Relaxed structures: GeBi2Te4

One point defect at a time was put into GeBi2Te4: Bi-on-Ge antisite; O interstitial. The perfect cell has 28 atoms. Its lattice was held, and the atoms relaxed.

A neutral Bi-on-Ge antisite in GeBi2Te4 (R-3m), 28-atom cell, relaxed in rev-vdW-DF2 (VASP):
{"group": "R-3m", "cell": {"a": 8.725, "c": 41.414}, "sites": [["Bi", "3a", 0, 0, 0], ["Bi", "6c", 0, 0, 0.4285], ["Bi", "18h", 0.0017, 0.5009, 0.4241], ["Ge", "9e", 0, 0.5, 0], ["Te", "6c", 0, 0, 0.1327], ["Te", "6c", 0, 0, 0.2934], ["Te", "18h", 0.0071, 0.5035, 0.8654], ["Te", "18h", 0.0138, 0.5069, 0.2916]]}

A neutral O interstitial in GeBi2Te4 (R-3m), 28-atom cell, relaxed in rev-vdW-DF2 (VASP):
29
Lattice="4.3626 7.5563 0 8.7253 0 0 -4.3626 2.5188 -13.8046" pbc="T T T"
Ge -2.142 6.231 -13.789
Ge -0.043 2.55 -13.736
Te 2.179 3.84 -12.16
Te 0.005 7.625 -12.192
Te -2.236 3.849 -12.126
Te 4.333 7.596 -12.138
Bi 6.66 8.79 -10.182
Bi 0.023 5.071 -10.113
Bi 4.369 5.079 -10.053
Bi 2.224 8.824 -10.056
Te 0.062 2.575 -8.34
Te 4.36 2.554 -8.325
Te 2.169 6.347 -8.289
Te 6.572 6.368 -8.34
Te 6.928 3.568 -5.994
Te 8.782 7.601 -5.595
Te 2.295 3.787 -5.545
Te 4.466 7.382 -5.482
O 5.722 3.563 -4.295
Bi 8.767 4.975 -4.016
Bi 2.245 1.191 -3.797
Bi 6.61 1.288 -3.841
Bi 4.26 5.01 -3.53
Te 8.748 2.577 -1.733
Te 6.549 6.338 -1.664
Te 10.765 6.455 -1.681
Te 4.315 2.504 -1.558
Ge 6.63 3.725 -0.081
Ge 4.356 7.564 -0.129
